Relaxed structures: LaSi2

One point defect at a time was put into LaSi2: Si vacancy; La vacancy; Si interstitial. The perfect cell has 30 atoms. Its lattice was held, and the atoms relaxed.

A neutral Si vacancy in LaSi2 (I41/amd), 30-atom cell, relaxed in r2SCAN:
29
Lattice="-4.3736 -8.7471 0 8.7471 -4.3736 0 -2.1868 6.5603 6.8497" pbc="T T T"
La 6.547 -6.581 0.004
La -2.173 -6.54 0.004
Si 0.008 -8.824 1.166
Si 4.348 -8.739 1.18
Si 0.026 -4.382 1.18
Si 4.365 -4.297 1.166
Si 0 0 1.158
Si 0.006 -6.581 2.236
Si 4.368 -6.54 2.236
Si -4.356 -6.557 2.255
Si -0.017 -2.19 2.255
Si 4.374 -2.187 2.346
La 2.202 -8.746 3.434
La -2.187 -4.374 3.425
La 2.171 -4.375 3.434
La -2.16 0.005 3.41
La 2.16 -0.005 3.41
Si -0.019 -6.631 4.577
Si 0.063 -2.197 4.596
Si -4.355 -2.116 4.577
Si -0.063 2.197 4.596
Si 2.187 -6.56 5.676
Si -2.144 -2.168 5.675
Si 2.279 -2.188 5.69
Si -2.279 2.188 5.69
Si 2.144 2.168 5.675
La -0.015 -4.392 6.84
La 0 0 6.847
La 0.015 4.392 6.84

A neutral Si vacancy in LaSi2 (I41/amd), 30-atom cell, relaxed in PBEsol:
29
Lattice="-4.2788 -8.5576 0 8.5576 -4.2788 0 -2.1394 6.4182 6.8916" pbc="T T T"
La -2.129 -6.419 0.007
La 6.408 -6.417 0.007
Si 0.005 -8.634 1.181
Si 4.257 -8.551 1.153
Si 0.022 -4.285 1.153
Si 4.274 -4.202 1.181
Si 0 0 1.167
Si -4.265 -6.411 2.278
Si 0.005 -6.434 2.251
Si 4.274 -6.402 2.251
Si -0.013 -2.146 2.278
Si 4.279 -2.139 2.425
La 2.162 -8.54 3.447
La -2.139 -4.279 3.441
La 2.117 -4.297 3.447
La -2.11 -0.011 3.434
La 2.11 0.011 3.434
Si -0.017 -6.473 4.603
Si 0.069 -2.153 4.631
Si -4.261 -2.085 4.603
Si -0.069 2.153 4.631
Si 2.139 -6.418 5.717
Si -2.101 -2.13 5.722
Si 2.279 -2.143 5.69
Si -2.279 2.143 5.69
Si 2.101 2.13 5.722
La -0.005 -4.295 6.888
La 0 0 6.882
La 0.005 4.295 6.888

A neutral La vacancy in LaSi2 (I41/amd), 30-atom cell, relaxed in r2SCAN:
{"group": "I-4", "cell": {"a": 9.78, "c": 13.699}, "sites": [["La", "2a", 0, 0, 0], ["La", "8g", 0.0986, 0.6978, 0.5016], ["La", "8g", 0.1009, 0.2011, 0.25], ["Si", "4e", 0, 0, 0.4146], ["Si", "4f", 0, 0.5, 0.1645], ["Si", "8g", 0.0973, 0.2027, 0.8341], ["Si", "8g", 0.0974, 0.6941, 0.9148], ["Si", "8g", 0.0998, 0.2015, 0.6642], ["Si", "8g", 0.1012, 0.7043, 0.0849]]}

A neutral La vacancy in LaSi2 (I41/amd), 30-atom cell, relaxed in PBEsol:
{"group": "I-4", "cell": {"a": 9.568, "c": 13.783}, "sites": [["La", "2b", 0, 0, 0.5], ["La", "8g", 0.0995, 0.3006, 0.9997], ["La", "8g", 0.1007, 0.7987, 0.2502], ["Si", "4e", 0, 0, 0.0852], ["Si", "4f", 0, 0.5, 0.1649], ["Si", "8g", 0.0966, 0.3077, 0.5851], ["Si", "8g", 0.098, 0.7982, 0.8351], ["Si", "8g", 0.0986, 0.7968, 0.6659], ["Si", "8g", 0.1007, 0.2966, 0.4155]]}

A neutral Si interstitial in LaSi2 (I41/amd), 30-atom cell, relaxed in r2SCAN:
31
Lattice="-4.3736 -8.7471 0 8.7471 -4.3736 0 -2.1868 6.5603 6.8497" pbc="T T T"
La 2.149 -10.936 0.032
La -2.149 -6.558 0.032
La 2.167 -6.605 0.027
La 2.207 -2.142 0.027
Si 4.47 -8.742 1.088
Si -0.096 -0.005 1.088
Si 0.025 -4.373 1.161
Si 4.349 -4.374 1.161
Si 0 -8.747 1.374
Si -4.374 -6.56 2.228
Si 4.438 -6.514 2.228
Si -0.065 -2.233 2.228
Si 0.014 -6.485 2.278
Si 4.36 -2.262 2.278
La 2.651 -8.702 3.422
La -2.183 -4.365 3.428
La 2.187 -4.374 3.424
La -2.191 -0.009 3.428
La 1.723 -0.045 3.422
Si 4.374 0 3.869
Si 0.026 -6.478 4.628
Si -0.112 -2.259 4.582
Si 4.347 -2.27 4.628
Si -4.262 -2.114 4.582
Si 0 2.187 4.6
Si 2.282 -6.507 5.646
Si 2.092 -2.24 5.646
Si -2.156 2.182 5.693
Si 2.156 2.192 5.693
Si -2.187 -2.187 5.779
La 4.374 0 6.781

A neutral Si interstitial in LaSi2 (I41/amd), 30-atom cell, relaxed in PBEsol:
31
Lattice="-4.2788 -8.5576 0 8.5576 -4.2788 0 -2.1394 6.4182 6.8916" pbc="T T T"
La 2.102 -10.701 0.035
La 2.132 -6.455 0.027
La -2.102 -6.414 0.035
La 2.147 -2.102 0.027
Si 4.38 -8.553 1.085
Si -0.101 -0.005 1.085
Si 0.021 -4.28 1.16
Si 4.258 -4.277 1.16
Si 0 -8.558 1.36
Si -4.279 -6.418 2.237
Si 4.359 -6.379 2.24
Si -0.08 -2.178 2.24
Si 0.015 -6.357 2.308
Si 4.264 -2.2 2.308
La 2.603 -8.506 3.427
La 2.139 -4.279 3.442
La 1.676 -0.052 3.427
La -2.144 -4.285 3.453
La -2.135 0.007 3.453
Si 4.279 0 3.924
Si -0.109 -2.226 4.603
Si -4.169 -2.053 4.603
Si 0 2.139 4.632
Si 0.032 -6.298 4.668
Si 4.246 -2.26 4.668
Si 2.24 -6.375 5.68
Si 2.039 -2.183 5.68
Si 2.114 2.125 5.728
Si -2.114 2.153 5.728
Si -2.139 -2.139 5.825
La 4.279 0 6.82
